Relaxed structures: LuGa3

One point defect at a time was put into LuGa3: Ga-on-Lu antisite; Ga vacancy; Ga interstitial. The perfect cell has 32 atoms. Its lattice was held, and the atoms relaxed.

A neutral Ga interstitial in LuGa3 (Pm-3m), 32-atom cell, relaxed in r2SCAN (VASP):
{"group": "Pm-3m", "cell": {"a": 8.341}, "sites": [["Ga", "1a", 0, 0, 0], ["Ga", "6e", 0, 0, 0.3106], ["Ga", "6f", 0.2511, 0.5, 0.5], ["Ga", "12h", 0, 0.2609, 0.5], ["Lu", "8g", 0.2482, 0.2482, 0.2482]]}

A neutral Ga interstitial in LuGa3 (Pm-3m), 32-atom cell, relaxed in PBEsol (VASP):
{"group": "Pm-3m", "cell": {"a": 8.281}, "sites": [["Ga", "1a", 0, 0, 0], ["Ga", "6e", 0, 0, 0.3091], ["Ga", "6f", 0.2521, 0.5, 0.5], ["Ga", "12h", 0, 0.2619, 0.5], ["Lu", "8g", 0.2482, 0.2482, 0.2482]]}
